CoCu7 (R-3m)

The starting structure is that of Cu (Fm-3m), with 1/8 of the Cu replaced by Co in one ordered arrangement.

The DFT code relaxed the cell in PBEsol, with the DFT code's soft PAW datasets, plane waves to 420 eV, Gaussian smearing of 0.1 eV. That geometry also served for r2SCAN. A copy was also relaxed with the machine-learned potential MACE-MPA-0.

Computing times, on virtual CPUs of a shared Intel Xeon (Granite Rapids) server
Method | k-points | One run
PBEsol | 18×18×18 | 2.3 min on 16 CPUs
r2SCAN | 18×18×18 | 2.2 min on 16 CPUs
MACE-MPA-0 | n/a | under 1 s on 1 CPU
One run is the wall time to compute the 8-atom cell from scratch, at fixed geometry with those k-points, plus any analysis of its bands, orbitals and charges, which differs between methods.

The density of states is a broadened average over interpolated bands, and can be 20% or more from the value at the Fermi level itself. Bulk CoCu7 was computed with parallel spins. At its relaxed geometry under PBEsol, the lower of two antiparallel starts ends within 15 meV per magnetic atom, so the true order is left open. The k-mesh alone can make changes of about 3% in the density of states, so its trend here is hardly resolved.

The crystal is trigonal (R-3m). Its primitive cell in JSON:
{"lattice_angstrom": [[2.505, 0.0, 0.0], [-1.2525, -2.1694, 0.0], [0.0, 1.4462, -16.4743]], "species": ["Co", "Cu", "Cu", "Cu", "Cu", "Cu", "Cu", "Cu"], "fractional": [[0.5, 0.0, 0.5], [0.1253, 0.2507, 0.376], [0.7502, 0.5004, 0.2506], [0.3751, 0.7501, 0.1252], [0.0, 0.0, 0.0], [0.6249, 0.2499, 0.8748], [0.2498, 0.4996, 0.7494], [0.8747, 0.7493, 0.624]]}

At 0 K, MACE-MPA-0 finds no imaginary vibration at the zone centre. In PBEsol it is unstable against its elements.

Property | Method and value
Formation energy (eV/atom) | PBEsol gives 0.040, MACE-MPA-0 gives 0.039
Bulk modulus (GPa) | MACE-MPA-0 gives 135
Density of states within 0.4 eV of E_F (states/eV per atom) | PBEsol gives 0.48, r2SCAN gives 0.37